Relaxed structures: Al4P3As

One point defect at a time was put into Al4P3As: Al vacancy (site 2 of 4); P vacancy (site 3 of 3); As vacancy. The perfect cell has 32 atoms. Its lattice was held, and the atoms relaxed.

A neutral Al vacancy (site 2 of 4) in Al4P3As (Cm), 32-atom cell, spin-polarized, relaxed in PBEsol (GPAW):
31
Lattice="5.3 -1.9554 6.6614 6.4798 5.8661 -0.0015 -7.6595 1.9554 6.6645" pbc="T T T"
P 0.61 1.94 1.26
Al 2.963 1.913 1.739
P 3.532 3.913 2.905
Al -0.597 1.952 3.322
Al 5.878 3.878 3.345
P 6.412 1.872 4.485
P 0.001 0.003 4.573
P -0.019 3.912 4.571
Al 2.363 -0.007 4.908
Al -4.194 1.984 4.919
Al 2.323 3.913 4.938
As 9.417 3.898 6.243
As 2.943 5.877 6.249
As 2.944 1.95 6.261
As -3.519 3.922 6.254
Al -7.577 1.949 6.629
Al 5.391 1.94 6.632
Al -1.107 0.05 6.711
Al -1.096 3.885 6.713
P 5.877 3.909 7.918
P -0.571 5.88 7.938
P -0.639 1.964 8.022
Al 1.681 1.958 8.388
Al 8.205 3.912 8.369
Al 1.773 5.912 8.411
P 2.358 0.003 9.566
P -3.979 1.96 9.614
P 2.347 3.912 9.57
Al 4.689 3.942 10.001
P -1.217 0.051 11.174
Al 1.079 3.888 11.574

A neutral P vacancy (site 3 of 3) in Al4P3As (Cm), 32-atom cell, spin-polarized, relaxed in PBEsol (GPAW):
31
Lattice="5.3 -1.9554 6.6614 6.4798 5.8661 -0.0015 -7.6595 1.9554 6.6645" pbc="T T T"
Al -0.001 0.011 0.022
P 0.572 1.954 1.278
Al 2.847 1.876 2.017
P 3.494 3.985 2.939
Al -0.642 1.95 3.326
Al 5.837 3.946 3.295
Al 2.47 0.009 4.335
P 0.041 0.002 4.507
P 6.462 1.979 4.55
P -0.023 3.906 4.574
Al -4.145 1.955 5.022
Al 2.327 3.953 5.022
As 2.939 1.833 6.086
As 9.4 4.036 6.09
As 2.912 5.901 6.43
As -3.607 3.875 6.454
Al 5.378 5.843 6.622
Al 5.326 1.937 6.657
Al -1.152 3.945 6.674
P -0.568 1.953 7.869
P 5.891 3.898 7.898
P -0.576 5.891 7.934
Al 1.791 1.91 8.29
Al 8.235 3.95 8.289
Al 1.718 5.968 8.669
P 2.309 0 9.603
P 2.339 3.84 9.589
Al -1.472 1.939 10.028
Al 4.685 3.876 9.964
P -1.211 -0.041 11.242
Al 1.177 3.867 11.677

A neutral As vacancy in Al4P3As (Cm), 32-atom cell, spin-polarized, relaxed in PBEsol (GPAW):
31
Lattice="5.3 -1.9554 6.6614 6.4798 5.8661 -0.0015 -7.6595 1.9554 6.6645" pbc="T T T"
P 0.694 1.953 1.233
Al 3.076 1.959 1.641
P 3.526 3.914 2.924
Al -0.553 1.969 3.314
Al 5.881 3.906 3.37
P -0.014 0.006 4.58
P 6.492 1.921 4.574
P -0.111 3.919 4.636
Al 2.33 -0.085 4.942
Al -4.111 2.403 4.95
Al 2.278 3.99 4.968
As 2.951 1.953 6.201
As 9.412 3.7 6.193
As 2.909 6.078 6.187
Al -1.161 0.015 6.681
Al -7.616 1.949 6.67
Al 5.371 1.954 6.669
Al -1.29 3.9 6.765
P 5.894 3.918 7.932
P -0.625 5.859 7.945
P -0.602 1.955 7.954
Al 1.772 1.97 8.336
Al 1.733 5.846 8.343
Al 8.242 3.916 8.356
P -4.14 1.938 9.548
P 2.39 0.028 9.56
P 2.368 3.901 9.579
Al -1.813 1.935 10.017
Al 4.712 3.921 10.008
P -1.154 0.02 11.251
Al 1.174 3.472 11.618
